Orthorhombic La2NiLiSn4 from first principles

La2NiLiSn4 was built from La2NiCuGe4 (Amm2) by replacing Cu by Li, then replacing Ge by Sn.

How was it computed?
We optimised the atoms and lattice with plane-wave r2SCAN in VASP, keeping the symmetry. For comparison we relaxed it with PBEsol (VASP) and the machine-learned potential PET-OMat-S.

Computing times, on virtual CPUs of a shared Intel Xeon server
Method | k-points | One run
r2SCAN (VASP) | 9×8×8 | not given
r2SCAN (GPAW) | 9×8×8 | 1.8 h on 8 CPUs
PBEsol (VASP) | 9×8×8 | not given
MVS (VASP) | 9×8×8 | not given
PET-OMat-S | n/a | under 1 s on 1 CPU
PBEsol+DMFT (w2dynamics) | 8×8×8 | not given
One run is the wall time to compute the 8-atom cell from scratch, at fixed geometry with those k-points, plus any analysis of its bands, orbitals and charges, which differs between methods. DMFT's k-points and times are for primitive cells, which can have fewer atoms, and one run covers its bands and all the iterations of its loop.

The properties listed below are for a state with no moment on Ni. The density of states is a broadened average over interpolated bands, and can be 20% or more from the value at the Fermi level itself.

Where are the atoms?
The crystal is orthorhombic (Amm2). Its primitive cell in extended XYZ format, in Å:
8
Lattice="-4.5414 0 0 0 4.5341 0 0 -2.2671 -9.4704" pbc="T T T"
Ni 0 2.267 -5.493
Li -2.271 0 -8.232
Sn 0 0 -6.73
Sn 0 2.267 -3.007
Sn -2.271 2.267 -1.301
Sn -2.271 2.267 -6.72
La 0 2.267 -9.454
La -2.271 0 -4.076

What is known of its stability?
At 0 K, PET-OMat-S finds no imaginary vibration in a supercell of 32 atoms.

What does the calculation predict?
Property | Method and value
Formation energy (eV/atom) | r2SCAN gives −0.709, PBEsol gives −0.691, PET-OMat-S gives −0.651
Volume per atom (Å³) | r2SCAN gives 24.38, PBEsol gives 23.54, PET-OMat-S gives 24.58
Bulk modulus (GPa) | PET-OMat-S gives 61
Density of states at E_F (states/eV per atom) | r2SCAN gives 0.34, PBEsol gives 0.36

It has no band gap in r2SCAN. Dynamical mean-field theory (PBEsol+DMFT in w2dynamics; U = 8.5 eV and J = 0.93 eV on Ni d; no 4f states) describes the paramagnet at 600 K. Such results depend on U and J. The paramagnet is a Fermi liquid. It has a mass enhancement of 1.1 and no large unscreened d moment.